Relaxed structures: Ta4AlC3

The amount of Pb in Ta4AlC3 was varied, by putting it in place of one Al atom in cells of 64 and 32 atoms. In each cell the atoms and the lattice relaxed.

Pb substituting for Al in Ta4AlC3 (P63/mmc), 12.5% Pb, relaxed in r2SCAN:
{"group": "P-6m2", "cell": {"a": 6.263, "c": 24.266}, "sites": [["Al", "1f", "2/3", "1/3", 0.5], ["Al", "3j", 0.5021, 0.0042, 0], ["Al", "3k", 0.1666, 0.3332, 0.5], ["C", "2g", 0, 0, 0.3588], ["C", "2h", "1/3", "2/3", 0.2518], ["C", "2i", "2/3", "1/3", 0.1445], ["C", "6n", 0.1669, 0.3339, 0.144], ["C", "6n", 0.3333, 0.1666, 0.2516], ["C", "6n", 0.5001, 0.0001, 0.3588], ["Pb", "1a", 0, 0, 0], ["Ta", "2g", 0, 0, 0.1967], ["Ta", "2h", "1/3", "2/3", 0.0939], ["Ta", "2h", "1/3", "2/3", 0.4082], ["Ta", "2i", "2/3", "1/3", 0.3062], ["Ta", "6n", 0.0016, 0.5008, 0.1964], ["Ta", "6n", 0.1668, 0.3336, 0.3064], ["Ta", "6n", 0.3333, 0.1667, 0.4081], ["Ta", "6n", 0.336, 0.168, 0.0958]]}

Pb substituting for Al in Ta4AlC3 (P63/mmc), 12.5% Pb, relaxed in PBEsol:
{"group": "P-6m2", "cell": {"a": 6.233, "c": 24.169}, "sites": [["Al", "1f", "2/3", "1/3", 0.5], ["Al", "3j", 0.5012, 0.0024, 0], ["Al", "3k", 0.1666, 0.3332, 0.5], ["C", "2g", 0, 0, 0.3588], ["C", "2h", "1/3", "2/3", 0.2518], ["C", "2i", "2/3", "1/3", 0.1445], ["C", "6n", 0.1669, 0.3338, 0.144], ["C", "6n", 0.3332, 0.1666, 0.2516], ["C", "6n", 0.5, 0.0001, 0.3589], ["Pb", "1a", 0, 0, 0], ["Ta", "2g", 0, 0, 0.1967], ["Ta", "2h", "1/3", "2/3", 0.0943], ["Ta", "2h", "1/3", "2/3", 0.408], ["Ta", "2i", "2/3", "1/3", 0.3062], ["Ta", "6n", 0.0014, 0.5007, 0.1966], ["Ta", "6n", 0.1668, 0.3336, 0.3064], ["Ta", "6n", 0.3333, 0.1667, 0.4079], ["Ta", "6n", 0.3358, 0.1679, 0.0959]]}

Pb substituting for Al in Ta4AlC3 (P63/mmc), 12.5% Pb, relaxed in r2SCAN+SOC:
{"group": "P-6m2", "cell": {"a": 6.26, "c": 24.25}, "sites": [["Al", "1f", "2/3", "1/3", 0.5], ["Al", "3j", 0.5017, 0.0034, 0], ["Al", "3k", 0.1666, 0.3331, 0.5], ["C", "2g", 0, 0, 0.3587], ["C", "2h", "1/3", "2/3", 0.2517], ["C", "2i", "2/3", "1/3", 0.1443], ["C", "6n", 0.1668, 0.3337, 0.1439], ["C", "6n", 0.3332, 0.1666, 0.2515], ["C", "6n", 0.5, 0.0001, 0.3587], ["Pb", "1a", 0, 0, 0], ["Ta", "2g", 0, 0, 0.1965], ["Ta", "2h", "1/3", "2/3", 0.0938], ["Ta", "2h", "1/3", "2/3", 0.4082], ["Ta", "2i", "2/3", "1/3", 0.3061], ["Ta", "6n", 0.0016, 0.5008, 0.1962], ["Ta", "6n", 0.1668, 0.3337, 0.3064], ["Ta", "6n", 0.3334, 0.1667, 0.4081], ["Ta", "6n", 0.3359, 0.168, 0.0955]]}

Pb substituting for Al in Ta4AlC3 (P63/mmc), 12.5% Pb, relaxed in HSE06:
{"group": "P-6m2", "cell": {"a": 6.249, "c": 24.224}, "sites": [["Al", "1f", "2/3", "1/3", 0.5], ["Al", "3j", 0.5012, 0.0024, 0], ["Al", "3k", 0.1666, 0.3332, 0.5], ["C", "2g", 0, 0, 0.3586], ["C", "2h", "1/3", "2/3", 0.2519], ["C", "2i", "2/3", "1/3", 0.1447], ["C", "6n", 0.1669, 0.3337, 0.1443], ["C", "6n", 0.3333, 0.1666, 0.2517], ["C", "6n", 0.5001, 0.0001, 0.3587], ["Pb", "1a", 0, 0, 0], ["Ta", "2g", 0, 0, 0.1968], ["Ta", "2h", "1/3", "2/3", 0.0946], ["Ta", "2h", "1/3", "2/3", 0.4079], ["Ta", "2i", "2/3", "1/3", 0.3063], ["Ta", "6n", 0.0016, 0.5008, 0.1965], ["Ta", "6n", 0.1668, 0.3336, 0.3065], ["Ta", "6n", 0.3334, 0.1667, 0.4079], ["Ta", "6n", 0.3354, 0.1677, 0.0961]]}

Pb substituting for Al in Ta4AlC3 (P63/mmc), 25% Pb, relaxed in r2SCAN:
{"group": "P-6m2", "cell": {"a": 3.139, "c": 48.702}, "sites": [["Al", "1b", 0, 0, 0.5], ["Al", "2h", "1/3", "2/3", 0.2527], ["C", "2g", 0, 0, 0.1824], ["C", "2g", 0, 0, 0.3229], ["C", "2h", "1/3", "2/3", 0.0756], ["C", "2h", "1/3", "2/3", 0.4298], ["C", "2i", "2/3", "1/3", 0.1292], ["C", "2i", "2/3", "1/3", 0.3763], ["Pb", "1a", 0, 0, 0], ["Ta", "2g", 0, 0, 0.1016], ["Ta", "2g", 0, 0, 0.4037], ["Ta", "2h", "1/3", "2/3", 0.1564], ["Ta", "2h", "1/3", "2/3", 0.349], ["Ta", "2i", "2/3", "1/3", 0.0517], ["Ta", "2i", "2/3", "1/3", 0.207], ["Ta", "2i", "2/3", "1/3", 0.2985], ["Ta", "2i", "2/3", "1/3", 0.4542]]}

Pb substituting for Al in Ta4AlC3 (P63/mmc), 25% Pb, relaxed in PBEsol:
{"group": "P-6m2", "cell": {"a": 3.124, "c": 48.491}, "sites": [["Al", "1b", 0, 0, 0.5], ["Al", "2h", "1/3", "2/3", 0.2526], ["C", "2g", 0, 0, 0.1824], ["C", "2g", 0, 0, 0.3229], ["C", "2h", "1/3", "2/3", 0.0755], ["C", "2h", "1/3", "2/3", 0.4298], ["C", "2i", "2/3", "1/3", 0.129], ["C", "2i", "2/3", "1/3", 0.3763], ["Pb", "1a", 0, 0, 0], ["Ta", "2g", 0, 0, 0.1016], ["Ta", "2g", 0, 0, 0.4036], ["Ta", "2h", "1/3", "2/3", 0.1562], ["Ta", "2h", "1/3", "2/3", 0.349], ["Ta", "2i", "2/3", "1/3", 0.0516], ["Ta", "2i", "2/3", "1/3", 0.2069], ["Ta", "2i", "2/3", "1/3", 0.2985], ["Ta", "2i", "2/3", "1/3", 0.4541]]}

Pb substituting for Al in Ta4AlC3 (P63/mmc), 25% Pb, relaxed in r2SCAN+SOC:
{"group": "P-6m2", "cell": {"a": 3.137, "c": 48.684}, "sites": [["Al", "1b", 0, 0, 0.5], ["Al", "2h", "1/3", "2/3", 0.2526], ["C", "2g", 0, 0, 0.1823], ["C", "2g", 0, 0, 0.3229], ["C", "2h", "1/3", "2/3", 0.0755], ["C", "2h", "1/3", "2/3", 0.4297], ["C", "2i", "2/3", "1/3", 0.1291], ["C", "2i", "2/3", "1/3", 0.3763], ["Pb", "1a", 0, 0, 0], ["Ta", "2g", 0, 0, 0.1015], ["Ta", "2g", 0, 0, 0.4037], ["Ta", "2h", "1/3", "2/3", 0.1563], ["Ta", "2h", "1/3", "2/3", 0.349], ["Ta", "2i", "2/3", "1/3", 0.0516], ["Ta", "2i", "2/3", "1/3", 0.2069], ["Ta", "2i", "2/3", "1/3", 0.2984], ["Ta", "2i", "2/3", "1/3", 0.4542]]}

Pb substituting for Al in Ta4AlC3 (P63/mmc), 25% Pb, relaxed in HSE06:
{"group": "P-6m2", "cell": {"a": 3.133, "c": 48.548}, "sites": [["Al", "1b", 0, 0, 0.5], ["Al", "2h", "1/3", "2/3", 0.2525], ["C", "2g", 0, 0, 0.1821], ["C", "2g", 0, 0, 0.3229], ["C", "2h", "1/3", "2/3", 0.0754], ["C", "2h", "1/3", "2/3", 0.4296], ["C", "2i", "2/3", "1/3", 0.1289], ["C", "2i", "2/3", "1/3", 0.3762], ["Pb", "1a", 0, 0, 0], ["Ta", "2g", 0, 0, 0.1013], ["Ta", "2g", 0, 0, 0.4036], ["Ta", "2h", "1/3", "2/3", 0.1561], ["Ta", "2h", "1/3", "2/3", 0.3488], ["Ta", "2i", "2/3", "1/3", 0.0515], ["Ta", "2i", "2/3", "1/3", 0.2067], ["Ta", "2i", "2/3", "1/3", 0.2984], ["Ta", "2i", "2/3", "1/3", 0.454]]}
